Relaxed structures: Pd

In pure Pd, a fraction x of the Pd atoms was replaced by Au. Every composition used one cell of 4 atoms, and the atoms and the lattice relaxed.

Pd (Fm-3m), relaxed in PW91 (VASP):
{"group": "Fm-3m", "cell": {"a": 3.945}, "sites": [["Pd", "4a", 0, 0, 0]]}

Pd3Au (Pm-3m), relaxed in PBE (GPAW):
{"group": "Pm-3m", "cell": {"a": 4.001}, "sites": [["Au", "1a", 0, 0, 0], ["Pd", "3c", 0, 0.5, 0.5]]}

PdAu (P4/mmm), relaxed in PBE (GPAW):
{"group": "P4/mmm", "cell": {"a": 2.876, "c": 4.041}, "sites": [["Au", "1a", 0, 0, 0], ["Pd", "1d", 0.5, 0.5, 0.5]]}

PdAu (P4/mmm), relaxed in PW91 (VASP):
{"group": "P4/mmm", "cell": {"a": 2.869, "c": 4.047}, "sites": [["Au", "1a", 0, 0, 0], ["Pd", "1d", 0.5, 0.5, 0.5]]}

PdAu3 (Pm-3m), relaxed in PBE (GPAW):
{"group": "Pm-3m", "cell": {"a": 4.116}, "sites": [["Au", "3d", 0, 0, 0.5], ["Pd", "1b", 0.5, 0.5, 0.5]]}

Au (Fm-3m), relaxed in PBE (GPAW):
{"group": "Fm-3m", "cell": {"a": 4.177}, "sites": [["Au", "4a", 0, 0, 0]]}
